Relaxed structures: SnSi7C8

One point defect at a time was put into SnSi7C8: C vacancy (site 6 of 8); Li interstitial. The perfect cell has 32 atoms. Its lattice was held, and the atoms relaxed.

A neutral C vacancy (site 6 of 8) in SnSi7C8 (Pm), 32-atom cell, relaxed in PBEsol (VASP):
31
Lattice="0 -6.2744 0 5.4408 -3.1372 0.0006 0.0012 3.1372 10.2911" pbc="T T T"
Si 0.907 -6.273 0.596
Si 0.907 -3.138 0.596
Sn 3.613 -7.843 0.668
Sn 3.59 -4.706 0.652
C 0.921 -3.137 2.562
C 0.921 0 2.562
C 3.629 -4.706 2.796
C 3.632 -1.569 2.802
Si 0.024 -1.569 3.244
Si 2.706 -6.262 3.325
Si 0.041 -4.706 3.268
Si 2.706 -3.15 3.325
C 0.024 -1.569 5.144
C 0.039 -4.706 5.186
C 2.719 -3.14 5.212
C 2.719 0.003 5.212
Si 4.551 -6.275 5.781
Si 4.551 -3.137 5.781
Si 1.817 -1.569 5.781
Si 1.835 -4.706 5.922
C 1.789 -1.569 7.649
C 4.545 -6.257 7.695
C 4.545 -3.155 7.695
Si 2.719 -3.094 8.252
Si 0.022 -1.569 8.326
Si 5.391 -1.569 8.326
Si 2.719 -0.043 8.252
C 2.555 -3.154 10.089
C 2.555 0.017 10.089
C 0.128 -1.569 10.214
C 0.118 1.569 10.209

A neutral Li interstitial in SnSi7C8 (Pm), 32-atom cell, relaxed in PBEsol (VASP):
33
Lattice="0 -6.2744 0 5.4408 -3.1372 0.0006 0.0012 3.1372 10.2911" pbc="T T T"
Si 0.915 -6.27 0.543
Si 0.915 -3.141 0.543
Sn 3.624 -7.843 0.587
Sn 3.618 -4.706 0.587
C 0.907 -3.144 2.501
C 0.907 0.007 2.501
C 3.623 -4.706 2.694
C 3.633 -1.569 2.712
Si 2.675 -6.315 3.216
Si 0.02 -4.706 3.199
Si 2.675 -3.096 3.216
Si 0.064 -1.569 3.161
Li 3.641 -4.706 4.542
C 0.013 -4.706 5.103
C 2.712 -3.137 5.136
C 0.019 -1.569 5.111
C 2.712 0 5.136
Si 1.814 -1.569 5.725
Si 4.569 -6.329 5.792
Si 1.756 -4.706 5.779
Si 4.569 -3.083 5.792
C 1.804 -4.706 7.63
C 1.811 -1.569 7.598
C 4.54 -6.281 7.685
C 4.54 -3.13 7.685
Si 2.692 -3.132 8.223
Si 2.692 -0.005 8.223
Si 0.034 -1.569 8.268
Si 0.029 1.569 8.3
C 2.566 -3.137 10.066
C 2.566 0 10.066
C 0.141 -1.569 10.157
C 0.14 1.569 10.179
